Relaxed structures: TiPt5

The outermost plane of Pt on both faces of a (100) film of TiPt5 was replaced by Co, Cu or Ir. The film has 30 atoms in its cell. They relaxed, at the in-plane lattice that an earlier step gave it.

A (100) film of TiPt5, about 10 Å thick, relaxed in PBEsol:
30
Lattice="11.7387 0 0 0 3.9371 0 0 0 20.7287" pbc="T T F"
Pt 1.937 0 6.568
Ti 5.869 0 6.567
Pt 9.802 0 6.568
Pt 0 1.969 6.574
Pt 3.951 1.969 6.557
Pt 7.788 1.969 6.557
Ti 0 0 8.313
Pt 4.013 0 8.433
Pt 7.726 0 8.433
Pt 5.869 1.969 8.405
Pt 1.946 1.969 8.458
Pt 9.792 1.969 8.458
Pt 1.852 0 10.364
Ti 5.869 0 10.364
Pt 9.887 0 10.364
Pt 0 1.969 10.364
Pt 3.944 1.969 10.364
Pt 7.794 1.969 10.364
Pt 4.013 0 12.296
Pt 7.726 0 12.296
Pt 1.946 1.969 12.27
Pt 5.869 1.969 12.324
Pt 9.792 1.969 12.27
Ti 0 0 12.416
Pt 1.937 0 14.161
Ti 5.869 0 14.162
Pt 9.802 0 14.161
Pt 0 1.969 14.155
Pt 3.951 1.969 14.171
Pt 7.788 1.969 14.171

A (100) film of TiPt5, about 10 Å thick, relaxed in r2SCAN:
30
Lattice="11.7387 0 0 0 3.9371 0 0 0 20.7287" pbc="T T F"
Pt 1.937 0 6.522
Ti 5.869 0 6.517
Pt 9.801 0 6.522
Pt 0 1.969 6.518
Pt 3.979 1.969 6.497
Pt 7.76 1.969 6.497
Ti 0 0 8.274
Pt 4.016 0 8.409
Pt 7.723 0 8.409
Pt 1.951 1.969 8.435
Pt 5.869 1.969 8.39
Pt 9.788 1.969 8.435
Pt 1.842 0 10.364
Ti 5.869 0 10.364
Pt 9.896 0 10.364
Pt 0 1.969 10.364
Pt 3.948 1.969 10.364
Pt 7.791 1.969 10.364
Pt 4.016 0 12.32
Pt 7.723 0 12.32
Pt 1.951 1.969 12.294
Pt 5.869 1.969 12.338
Pt 9.788 1.969 12.294
Ti 0 0 12.455
Pt 1.937 0 14.206
Ti 5.869 0 14.211
Pt 9.801 0 14.206
Pt 0 1.969 14.21
Pt 3.979 1.969 14.232
Pt 7.76 1.969 14.232

A (100) film of TiPt5, about 10 Å thick, with Co for the outermost Pt, spin-polarized, relaxed in PBEsol (doubtful):
30
Lattice="11.7387 0 0 0 3.9371 0 0 0 20.6149" pbc="T T F"
Ti 5.869 0 6.584
Co 3.847 1.969 6.714
Co 7.892 1.969 6.714
Co 1.857 0 6.763
Co 9.882 0 6.763
Co 0 1.969 6.76
Pt 3.965 0 8.275
Pt 7.774 0 8.275
Pt 1.95 1.969 8.328
Pt 5.869 1.969 8.278
Pt 9.789 1.969 8.328
Ti 0 0 8.419
Pt 1.89 0 10.307
Ti 5.869 0 10.307
Pt 9.849 0 10.307
Pt 0 1.969 10.307
Pt 3.962 1.969 10.307
Pt 7.776 1.969 10.307
Ti 0 0 12.196
Pt 3.965 0 12.34
Pt 7.774 0 12.34
Pt 1.95 1.969 12.286
Pt 5.869 1.969 12.337
Pt 9.789 1.969 12.286
Co 1.857 0 13.852
Co 9.882 0 13.852
Co 0 1.969 13.855
Co 3.847 1.969 13.9
Co 7.892 1.969 13.9
Ti 5.869 0 14.031

A (100) film of TiPt5, about 10 Å thick, with Co for the outermost Pt, spin-polarized, relaxed in r2SCAN (doubtful):
30
Lattice="11.7387 0 0 0 3.9371 0 0 0 20.6149" pbc="T T F"
Ti 5.869 0 6.527
Co 1.9 0 6.619
Co 9.839 0 6.619
Co 0 1.969 6.59
Co 3.801 1.969 6.616
Co 7.938 1.969 6.616
Pt 5.869 1.969 8.192
Pt 3.97 0 8.275
Pt 7.769 0 8.275
Pt 1.929 1.969 8.291
Pt 9.809 1.969 8.291
Ti 0 0 8.43
Pt 1.881 0 10.307
Ti 5.869 0 10.307
Pt 9.857 0 10.307
Pt 0 1.969 10.307
Pt 4 1.969 10.307
Pt 7.739 1.969 10.307
Ti 0 0 12.185
Pt 3.97 0 12.34
Pt 7.769 0 12.34
Pt 1.929 1.969 12.324
Pt 9.809 1.969 12.324
Pt 5.869 1.969 12.423
Co 1.9 0 13.996
Co 9.839 0 13.996
Co 0 1.969 14.025
Co 3.801 1.969 13.999
Co 7.938 1.969 13.999
Ti 5.869 0 14.088

A (100) film of TiPt5, about 10 Å thick, with Cu for the outermost Pt, relaxed in PBEsol:
30
Lattice="11.7387 0 0 0 3.9371 0 0 0 20.6149" pbc="T T F"
Cu 0 1.969 6.643
Cu 1.973 0 6.683
Ti 5.869 0 6.676
Cu 9.765 0 6.683
Cu 3.824 1.969 6.682
Cu 7.915 1.969 6.682
Pt 3.989 0 8.339
Pt 7.75 0 8.339
Pt 1.899 1.969 8.313
Pt 5.869 1.969 8.269
Pt 9.839 1.969 8.313
Ti 0 0 8.47
Pt 1.869 0 10.307
Ti 5.869 0 10.307
Pt 9.87 0 10.307
Pt 0 1.969 10.307
Pt 3.94 1.969 10.307
Pt 7.798 1.969 10.307
Ti 0 0 12.144
Pt 3.989 0 12.276
Pt 7.75 0 12.276
Pt 1.899 1.969 12.302
Pt 5.869 1.969 12.346
Pt 9.839 1.969 12.302
Cu 1.973 0 13.932
Ti 5.869 0 13.939
Cu 9.765 0 13.932
Cu 3.824 1.969 13.933
Cu 7.915 1.969 13.933
Cu 0 1.969 13.972

A (100) film of TiPt5, about 10 Å thick, with Cu for the outermost Pt, relaxed in r2SCAN:
30
Lattice="11.7387 0 0 0 3.9371 0 0 0 20.6149" pbc="T T F"
Cu 1.981 0 6.631
Ti 5.869 0 6.642
Cu 9.757 0 6.631
Cu 0 1.969 6.582
Cu 3.808 1.969 6.634
Cu 7.93 1.969 6.634
Pt 5.869 1.969 8.22
Pt 3.986 0 8.311
Pt 7.753 0 8.311
Pt 1.883 1.969 8.271
Pt 9.855 1.969 8.271
Ti 0 0 8.463
Pt 1.871 0 10.307
Ti 5.869 0 10.307
Pt 9.868 0 10.307
Pt 0 1.969 10.307
Pt 3.955 1.969 10.307
Pt 7.783 1.969 10.307
Ti 0 0 12.152
Pt 3.986 0 12.304
Pt 7.753 0 12.304
Pt 1.883 1.969 12.344
Pt 9.855 1.969 12.344
Pt 5.869 1.969 12.395
Cu 1.981 0 13.984
Ti 5.869 0 13.973
Cu 9.757 0 13.984
Cu 0 1.969 14.033
Cu 3.808 1.969 13.981
Cu 7.93 1.969 13.981

A (100) film of TiPt5, about 10 Å thick, with Ir for the outermost Pt, relaxed in PBEsol:
30
Lattice="11.7387 0 0 0 3.9371 0 0 0 20.6149" pbc="T T F"
Ti 5.869 0 6.454
Ir 3.861 1.969 6.545
Ir 7.877 1.969 6.545
Ir 1.916 0 6.564
Ir 9.823 0 6.564
Ir 0 1.969 6.6
Ti 0 0 8.268
Pt 4.017 0 8.326
Pt 7.722 0 8.326
Pt 5.869 1.969 8.3
Pt 1.944 1.969 8.403
Pt 9.795 1.969 8.403
Pt 1.865 0 10.307
Ti 5.869 0 10.307
Pt 9.874 0 10.307
Pt 0 1.969 10.307
Pt 3.962 1.969 10.307
Pt 7.776 1.969 10.307
Pt 1.944 1.969 12.212
Pt 9.795 1.969 12.212
Ti 0 0 12.346
Pt 4.017 0 12.289
Pt 7.722 0 12.289
Pt 5.869 1.969 12.315
Ir 0 1.969 14.015
Ir 1.916 0 14.051
Ir 9.823 0 14.051
Ir 3.861 1.969 14.07
Ir 7.877 1.969 14.07
Ti 5.869 0 14.16

A (100) film of TiPt5, about 10 Å thick, with Ir for the outermost Pt, relaxed in r2SCAN:
30
Lattice="11.7387 0 0 0 3.9371 0 0 0 20.6149" pbc="T T F"
Ti 5.869 0 6.407
Ir 1.917 0 6.52
Ir 9.822 0 6.52
Ir 3.878 1.969 6.505
Ir 7.86 1.969 6.505
Ir 0 1.969 6.556
Ti 0 0 8.226
Pt 4.021 0 8.307
Pt 7.718 0 8.307
Pt 5.869 1.969 8.286
Pt 1.946 1.969 8.378
Pt 9.793 1.969 8.378
Pt 1.857 0 10.307
Ti 5.869 0 10.307
Pt 9.882 0 10.307
Pt 0 1.969 10.307
Pt 3.962 1.969 10.307
Pt 7.776 1.969 10.307
Pt 1.946 1.969 12.237
Pt 9.793 1.969 12.237
Pt 4.021 0 12.308
Pt 7.718 0 12.308
Pt 5.869 1.969 12.328
Ti 0 0 12.389
Ir 1.917 0 14.095
Ir 9.822 0 14.095
Ir 0 1.969 14.059
Ir 3.878 1.969 14.11
Ir 7.86 1.969 14.11
Ti 5.869 0 14.208
